Triclinic CsAlSiO4 from first principles

This crystal was derived from CsAlSiO4 (Pna21) by rearranging the Al and Si atoms into a pattern of space group P1.

How was it computed?
We optimised the atoms and lattice with plane-wave PBEsol in Quantum ESPRESSO. We then ran the hybrid HSE06 (VASP) on the result.

Computing times, on virtual CPUs of a shared server
Method | k-points | One run
PBEsol (Quantum ESPRESSO) | 3×2×4 | 2.4 min on 8 CPUs
HSE06 (VASP) | 1×1×2 | not given
One run is the wall time to compute the 28-atom cell from scratch, at fixed geometry with those k-points, plus any analysis of its bands, orbitals and charges, which differs between methods.

What does the calculation predict?
Method | Band gap (eV) | Formation energy (eV/atom) | Volume per atom (Å³)
PBEsol | 4.02 | −2.804 | 16.26
HSE06 | 5.73 | n/a | n/a

In PBEsol the gap is nearly direct; the valence edge is mainly O p.

What has been measured?
A sample of this composition has been made, with a cell that fits Pna21 (Gatta et al., 2008).

What is known of its stability?
At 0 K, the machine-learned potential SevenNet-l3i5 finds no imaginary vibration in a supercell of 56 atoms. In PBEsol another ordering, of space group Pna21, lies 54 meV/atom lower.

Where are the atoms?
The crystal is triclinic (P1). Its primitive cell in extended XYZ format, in Å:
28
Lattice="0.0162 -0.0237 9.0362 9.3075 -0.0029 0.0167 -0.0016 5.4127 -0.014" pbc="T T T"
O 4.014 0.006 4.616
O 5.057 2.711 4.541
O 8.082 2.701 0.084
O 1.2 0.012 0.199
O 4.371 4.036 6.874
O 4.63 1.338 2.352
O 8.919 0.947 6.987
O 0.117 4.062 2.284
O 4.887 1.214 6.859
O 4.598 4.065 2.344
O 0.574 3.638 7.033
O 0.051 1.286 2.304
O 2.374 0.399 6.669
O 6.912 2.731 2.622
O 7.094 3.117 6.518
O 2.337 0.025 2.583
Al 0.87 5.29 7.462
Al 8.452 2.689 1.748
Al 5.442 2.772 6.24
Al 8.51 2.598 7.422
Si 3.897 0.004 3.003
Si 3.9 0.056 6.287
Si 5.358 2.711 2.986
Si 0.868 5.401 1.765
Cs 2.745 2.633 8.967
Cs 6.641 5.323 8.922
Cs 7.557 -0.002 4.665
Cs 1.754 2.662 4.651